Crystal record: CaCdZn2Te4 (P-4m2)

This crystal was built from MgCdZn2Te4 (P-4m2; itself made from CdTe by substitution) by replacing Mg by Ca.

Method
Structure relaxed by r2SCAN in our DFT code. Also run on that structure: the hybrid HSE06 (VASP). Relaxed separately: PBEsol (our DFT code).

Computing times, on virtual CPUs of a shared AMD EPYC server
Method | k-points | One run
r2SCAN (our DFT code) | 5×5×2 | 45 s on 1 CPU
PBEsol (our DFT code) | 5×5×2 | 26 s on 1 CPU
mBJ (VASP) | 5×5×2 | not given
mTASK (VASP) | 5×5×2 | not given
PBE0 (VASP) | 3×3×1 | not given
HSE06 (VASP) | 4×4×2 | not given
One run is the wall time to compute the 8-atom cell from scratch, at fixed geometry with those k-points, plus any analysis of its bands, orbitals and charges, which differs between methods. Semilocal runs correct the energies, forces and stresses of HSE06 (VASP) for a coarse k-mesh, and a single run's time leaves them out.

Spin-orbit coupling is left out of the properties listed below, though the crystal holds Te. The HSE06 k-mesh is coarse, which can put its gap about 0.05 eV off.

Properties
Property | r2SCAN | HSE06 | PBEsol
Band gap (eV) | 1.52 | 1.93 | 1.03
Formation energy (eV/atom) | −0.784 | n/a | −0.586
Volume per atom (Å³) | 33.75 | n/a | 32.81
Harmonic-mean electron mass (m_e) | 0.149 | n/a | 0.117
Harmonic-mean hole mass (m_e) | 0.77 | n/a | 0.70
Highest TO phonon at Γ (cm⁻¹) | n/a | n/a | 234

In r2SCAN the gap is indirect; the valence edge is mainly Te p; the conduction edge is mainly Zn s and Te s. PBE0 typically makes a semiconductor's gap 0.5 eV too wide. The hybrid PBE0 in the program VASP disagrees on the band gap, giving 2.61 eV. mTASK in the program VASP disagrees on the band gap, giving 2.54 eV.

Stability
At 0 K, PBEsol finds it unstable against strain.

Structure
data_CaCdZn2Te4
_symmetry_space_group_name_H-M 'P-4m2'
_symmetry_Int_Tables_number 115
_cell_length_a 4.505
_cell_length_b 4.505
_cell_length_c 13.305
_cell_angle_alpha 90
_cell_angle_beta 90
_cell_angle_gamma 90
loop_
_atom_site_label
_atom_site_fract_x
_atom_site_fract_y
_atom_site_fract_z
Ca1 0.5 0.5 0.5
Zn1 0 0 0.237
Cd1 0.5 0.5 0
Te1 0 0.5 0.1281
Te2 0.5 0 0.3473

Ca has 4 Te at 3.03 Å; Zn has 4 Te at 2.68 to 2.69 Å; Cd has 4 Te at 2.82 Å.